Relaxed structures: SrAuIn

Films of SrAuIn with (100) faces were cut to different thicknesses. Each has the bulk's composition, and bare surfaces. The in-plane lattice was held at the bulk's, and all atoms relaxed.

The (100) surface of SrAuIn (Pnma), 3.8 Å film, relaxed in r2SCAN:
6
Lattice="4.7972 0 0 0 8.5008 0 0 0 16.315" pbc="T T F"
In 3.598 7.147 6.728
Au 1.199 0.049 6.906
Sr 3.598 2.264 7.31
Sr 1.199 6.236 9.005
Au 3.598 8.452 9.409
In 1.199 1.354 9.587

The (100) surface of SrAuIn (Pnma), 3.8 Å film, relaxed in PBEsol:
6
Lattice="4.7422 0 0 0 8.4315 0 0 0 16.315" pbc="T T F"
In 3.557 7.046 6.707
Au 1.186 0.041 7.005
Sr 3.557 2.267 7.311
Sr 1.186 6.164 9.004
Au 3.557 8.391 9.31
In 1.186 1.386 9.608

The (100) surface of SrAuIn (Pnma), 7.7 Å film, relaxed in r2SCAN:
12
Lattice="4.7972 0 0 0 8.5008 0 0 0 20.1414" pbc="T T F"
In 3.598 7.835 6.471
Au 1.199 0.531 6.926
Sr 3.598 2.484 7.982
Sr 1.199 6.155 8.261
In 1.199 0.727 9.75
Au 3.598 7.772 10.02
Au 1.199 3.521 10.121
In 3.598 4.977 10.391
Sr 3.598 1.904 11.88
Sr 1.199 6.734 12.159
Au 3.598 4.781 13.215
In 1.199 3.585 13.67

The (100) surface of SrAuIn (Pnma), 7.7 Å film, relaxed in PBEsol:
12
Lattice="4.7422 0 0 0 8.4315 0 0 0 20.1414" pbc="T T F"
In 3.557 7.763 6.714
Au 1.186 0.577 6.953
Sr 3.557 2.506 7.996
Sr 1.186 6.058 8.33
In 1.186 0.708 9.728
Au 3.557 7.684 9.962
Au 1.186 3.468 10.18
In 3.557 4.923 10.414
Sr 3.557 1.842 11.811
Sr 1.186 6.722 12.145
Au 3.557 4.792 13.188
In 1.186 3.547 13.428

The (100) surface of SrAuIn (Pnma), 11.5 Å film, relaxed in r2SCAN:
18
Lattice="4.7972 0 0 0 8.5008 0 0 0 23.9678" pbc="T T F"
In 3.598 7.66 6.42
Au 1.199 0.37 6.816
Sr 3.598 2.379 7.924
Sr 1.199 5.996 8.265
In 1.199 0.653 9.592
Au 3.598 7.641 9.843
Au 1.199 3.414 10.218
In 3.598 4.858 10.571
Sr 3.598 1.705 11.875
Sr 1.199 6.795 12.093
In 1.199 3.642 13.397
Au 3.598 5.087 13.75
Au 1.199 0.86 14.125
In 3.598 7.848 14.376
Sr 3.598 2.505 15.703
Sr 1.199 6.122 16.044
Au 3.598 8.131 17.152
In 1.199 0.841 17.548

The (100) surface of SrAuIn (Pnma), 11.5 Å film, relaxed in PBEsol:
18
Lattice="4.7422 0 0 0 8.4315 0 0 0 23.9678" pbc="T T F"
In 3.557 7.614 6.744
Au 1.186 0.46 6.841
Sr 3.557 2.432 7.948
Sr 1.186 5.863 8.381
In 1.186 0.605 9.585
Au 3.557 7.506 9.839
Au 1.186 3.323 10.254
In 3.557 4.79 10.715
Sr 3.557 1.629 11.831
Sr 1.186 6.803 12.137
In 1.186 3.642 13.252
Au 3.557 5.108 13.714
Au 1.186 0.925 14.129
In 3.557 7.826 14.383
Sr 3.557 2.568 15.587
Sr 1.186 5.999 16.02
Au 3.557 7.971 17.127
In 1.186 0.817 17.224

The (100) surface of SrAuIn (Pnma), 15.3 Å film, relaxed in r2SCAN:
24
Lattice="4.7972 0 0 0 8.5008 0 0 0 27.7941" pbc="T T F"
In 3.598 7.783 6.645
Au 1.199 0.534 6.783
Sr 3.598 2.52 7.892
Sr 1.199 6.021 8.334
In 1.199 0.686 9.552
Au 3.598 7.648 9.839
Au 1.199 3.415 10.191
In 3.598 4.883 10.627
Sr 3.598 1.67 11.84
Sr 1.199 6.944 12.153
In 1.199 3.691 13.134
Au 3.598 5.209 13.583
Au 1.199 0.959 14.212
In 3.598 7.941 14.66
Sr 3.598 2.694 15.641
Sr 1.199 5.921 15.954
In 1.199 0.633 17.168
Au 3.598 7.665 17.603
Au 1.199 3.398 17.955
In 3.598 4.936 18.242
Sr 3.598 1.771 19.46
Sr 1.199 6.77 19.903
Au 3.598 4.784 21.011
In 1.199 3.533 21.149

The (100) surface of SrAuIn (Pnma), 15.3 Å film, relaxed in PBEsol:
24
Lattice="4.7422 0 0 0 8.4315 0 0 0 27.7941" pbc="T T F"
Au 1.186 0.599 6.839
In 3.557 7.744 6.838
Sr 3.557 2.536 7.96
Sr 1.186 5.935 8.417
In 1.186 0.661 9.592
Au 3.557 7.552 9.87
Au 1.186 3.366 10.23
In 3.557 4.83 10.7
Sr 3.557 1.633 11.852
Sr 1.186 6.889 12.18
In 1.186 3.658 13.133
Au 3.557 5.185 13.602
Au 1.186 0.969 14.192
In 3.557 7.874 14.662
Sr 3.557 2.674 15.615
Sr 1.186 5.849 15.942
In 1.186 0.614 17.094
Au 3.557 7.581 17.564
Au 1.186 3.337 17.924
In 3.557 4.877 18.202
Sr 3.557 1.72 19.377
Sr 1.186 6.752 19.834
In 1.186 3.529 20.956
Au 3.557 4.814 20.955
